Relaxed structures: Sr2IrAuIn4

One point defect at a time was put into Sr2IrAuIn4: Ir vacancy; In-on-Au antisite. The perfect cell has 32 atoms. Its lattice was held, and the atoms relaxed.

Sr2IrAuIn4 (Amm2), relaxed in rev-vdW-DF2 (CP2K):
{"group": "Amm2", "cell": {"a": 8.033, "b": 4.499, "c": 11.149}, "sites": [["Au", "2b", 0.5, 0, 0.8416], ["In", "4c", 0.19, 0, 0.7109], ["In", "4c", 0.2946, 0, 0.414], ["Ir", "2a", 0, 0, 0.2797], ["Sr", "2a", 0, 0, 0.9993], ["Sr", "2b", 0.5, 0, 0.1258]]}

A neutral Ir vacancy in Sr2IrAuIn4 (Amm2), 32-atom cell, relaxed in r2SCAN (our DFT code):
{"group": "Cmm2", "cell": {"a": 9.017, "b": 15.874, "c": 11.177}, "sites": [["Au", "4c", 0.25, 0.25, 0.6589], ["Au", "4e", 0, 0.2513, 0.1603], ["In", "4e", 0, 0.0943, 0.279], ["In", "4e", 0, 0.1495, 0.5996], ["In", "4e", 0, 0.3515, 0.5864], ["In", "4e", 0, 0.4059, 0.2878], ["In", "8f", 0.2391, 0.404, 0.7875], ["In", "8f", 0.2498, 0.1477, 0.0888], ["Ir", "2b", 0, 0.5, 0.7153], ["Ir", "4d", 0.2492, 0.5, 0.2196], ["Sr", "2a", 0, 0, 0.9879], ["Sr", "2b", 0, 0.5, 0.0006], ["Sr", "4c", 0.25, 0.25, 0.3757], ["Sr", "4d", 0.2463, 0, 0.4966], ["Sr", "4e", 0, 0.2478, 0.8789]]}

A neutral Ir vacancy in Sr2IrAuIn4 (Amm2), 32-atom cell, relaxed in PBEsol (our DFT code):
{"group": "Cmm2", "cell": {"a": 8.97, "b": 15.744, "c": 10.954}, "sites": [["Au", "4c", 0.25, 0.25, 0.6576], ["Au", "4e", 0, 0.2513, 0.1591], ["In", "4e", 0, 0.0948, 0.2839], ["In", "4e", 0, 0.1489, 0.5954], ["In", "4e", 0, 0.3514, 0.5836], ["In", "4e", 0, 0.4054, 0.2907], ["In", "8f", 0.2395, 0.4036, 0.7904], ["In", "8f", 0.2496, 0.1477, 0.086], ["Ir", "2b", 0, 0.5, 0.716], ["Ir", "4d", 0.2496, 0.5, 0.2205], ["Sr", "2a", 0, 0, 0.9913], ["Sr", "2b", 0, 0.5, 0.0029], ["Sr", "4c", 0.25, 0.25, 0.3732], ["Sr", "4d", 0.247, 0, 0.4991], ["Sr", "4e", 0, 0.2476, 0.8762]]}

A neutral Ir vacancy in Sr2IrAuIn4 (Amm2), 32-atom cell, relaxed in rev-vdW-DF2 (CP2K):
{"group": "Cmm2", "cell": {"a": 8.998, "b": 16.066, "c": 11.149}, "sites": [["Au", "4c", 0.25, 0.25, 0.6581], ["Au", "4e", 0, 0.251, 0.1595], ["In", "4e", 0, 0.0952, 0.2852], ["In", "4e", 0, 0.1474, 0.5949], ["In", "4e", 0, 0.3519, 0.5834], ["In", "4e", 0, 0.4052, 0.2906], ["In", "8f", 0.2408, 0.4039, 0.7908], ["In", "8f", 0.2498, 0.147, 0.0852], ["Ir", "2b", 0, 0.5, 0.7152], ["Ir", "4d", 0.2498, 0.5, 0.2195], ["Sr", "2a", 0, 0, 0.9934], ["Sr", "2b", 0, 0.5, 0.0023], ["Sr", "4c", 0.25, 0.25, 0.3734], ["Sr", "4d", 0.2479, 0, 0.4986], ["Sr", "4e", 0, 0.2476, 0.8764]]}

A neutral In-on-Au antisite in Sr2IrAuIn4 (Amm2), 32-atom cell, relaxed in r2SCAN (our DFT code):
{"group": "Cmm2", "cell": {"a": 9.017, "b": 15.874, "c": 11.177}, "sites": [["Au", "2a", 0, 0, 0.1588], ["Au", "4d", 0.2493, 0, 0.6586], ["In", "2b", 0, 0.5, 0.1548], ["In", "4e", 0, 0.1023, 0.5901], ["In", "4e", 0, 0.1552, 0.2887], ["In", "4e", 0, 0.342, 0.2942], ["In", "4e", 0, 0.3982, 0.5873], ["In", "8f", 0.2401, 0.1052, 0.0855], ["In", "8f", 0.2485, 0.1557, 0.7852], ["Ir", "4c", 0.25, 0.25, 0.2225], ["Ir", "4e", 0, 0.2509, 0.7206], ["Sr", "2a", 0, 0, 0.8741], ["Sr", "2b", 0, 0.5, 0.8654], ["Sr", "4c", 0.25, 0.25, 0.5015], ["Sr", "4d", 0.2466, 0, 0.378], ["Sr", "4e", 0, 0.2553, 0.9982]]}

A neutral In-on-Au antisite in Sr2IrAuIn4 (Amm2), 32-atom cell, relaxed in PBEsol (our DFT code):
{"group": "Cmm2", "cell": {"a": 8.97, "b": 15.744, "c": 10.954}, "sites": [["Au", "2a", 0, 0, 0.158], ["Au", "4d", 0.2492, 0, 0.6574], ["In", "2b", 0, 0.5, 0.154], ["In", "4e", 0, 0.1022, 0.587], ["In", "4e", 0, 0.1546, 0.2915], ["In", "4e", 0, 0.3424, 0.2971], ["In", "4e", 0, 0.3982, 0.5849], ["In", "8f", 0.2398, 0.1049, 0.0823], ["In", "8f", 0.2484, 0.1552, 0.7885], ["Ir", "4c", 0.25, 0.25, 0.2228], ["Ir", "4e", 0, 0.2509, 0.7215], ["Sr", "2a", 0, 0, 0.8717], ["Sr", "2b", 0, 0.5, 0.8634], ["Sr", "4c", 0.25, 0.25, 0.5038], ["Sr", "4d", 0.2469, 0, 0.3755], ["Sr", "4e", 0, 0.2555, 0.001]]}

A neutral In-on-Au antisite in Sr2IrAuIn4 (Amm2), 32-atom cell, relaxed in rev-vdW-DF2 (CP2K):
{"group": "Cmm2", "cell": {"a": 8.998, "b": 16.066, "c": 11.149}, "sites": [["Au", "2a", 0, 0, 0.1589], ["Au", "4d", 0.2488, 0, 0.6581], ["In", "2b", 0, 0.5, 0.1532], ["In", "4e", 0, 0.1032, 0.5864], ["In", "4e", 0, 0.1547, 0.2919], ["In", "4e", 0, 0.3427, 0.2971], ["In", "4e", 0, 0.3976, 0.584], ["In", "8f", 0.2388, 0.1057, 0.0821], ["In", "8f", 0.2482, 0.1551, 0.7891], ["Ir", "4c", 0.25, 0.25, 0.2225], ["Ir", "4e", 0, 0.2512, 0.7207], ["Sr", "2a", 0, 0, 0.8726], ["Sr", "2b", 0, 0.5, 0.8632], ["Sr", "4c", 0.25, 0.25, 0.5037], ["Sr", "4d", 0.2465, 0, 0.3762], ["Sr", "4e", 0, 0.256, 0.0009]]}
